LaLuNb2O8 (I-4)

This crystal was modelled from LaScNb2O8 (I-4; itself made from LaNbO4 by substitution) by replacing Sc by Lu.

How was it computed?
The geometry is from PBE (GPAW, 800 eV cutoff) under symmetry constraints. Single-point runs followed with mBJ (VASP). Values from the machine-learned potential SevenNet-l3i5+D3(BJ) follow a separate relaxation.

Computing times, on virtual CPUs of a shared server
Method | k-points | One run
PBE (GPAW) | 7×7×7 | 13 min on 8 CPUs
mBJ (VASP) | 7×7×7 | not given
SevenNet-l3i5+D3(BJ) | n/a | 1.3 s on 1 CPU
One run is the wall time to compute the 12-atom cell from scratch, at fixed geometry with those k-points, plus any analysis of its bands, orbitals and charges, which differs between methods.

In mBJ, the conduction edge lies off the points of symmetry and was only roughly located, which at times puts the electron mass 10% or more off.

Where are the atoms?
The crystal is tetragonal (I-4). Its primitive cell in POSCAR format:
LaLuNb2O8
1.0
-2.651 -2.651 5.6719
2.651 2.651 5.6719
-2.651 2.651 -5.6719
O Lu Nb La
8 1 2 1
Direct
0.2403 0.6649 0.0711
0.9107 0.3159 0.9068
0.409 0.0039 0.0932
0.5939 0.1692 0.9289
0.6841 0.591 0.5949
0.8308 0.7597 0.4246
0.3351 0.4061 0.5754
0.9961 0.0893 0.4051
0 0 0
0.5 0.5 0
0.75 0.25 0.5
0.25 0.75 0.5

La has 8 O at 2.47 to 2.50 Å; Lu has 8 O at 2.37 to 2.39 Å; Nb has 4 O at 1.87 Å.

What does the calculation predict?
Property | Method and value
Band gap (eV) | PBE gives 3.96, mBJ gives 4.75
Formation energy (eV/atom) | PBE gives −3.133, SevenNet-l3i5+D3(BJ) gives −3.128
Volume per atom (Å³) | PBE gives 13.29, SevenNet-l3i5+D3(BJ) gives 13.02
Harmonic-mean electron mass (m_e) | mBJ gives 4.015

In PBE the gap is direct; the valence edge is mainly O p; the conduction edge is mainly Nb d.

What is known of its stability?
At 0 K, SevenNet-l3i5+D3(BJ) finds it unstable against strain.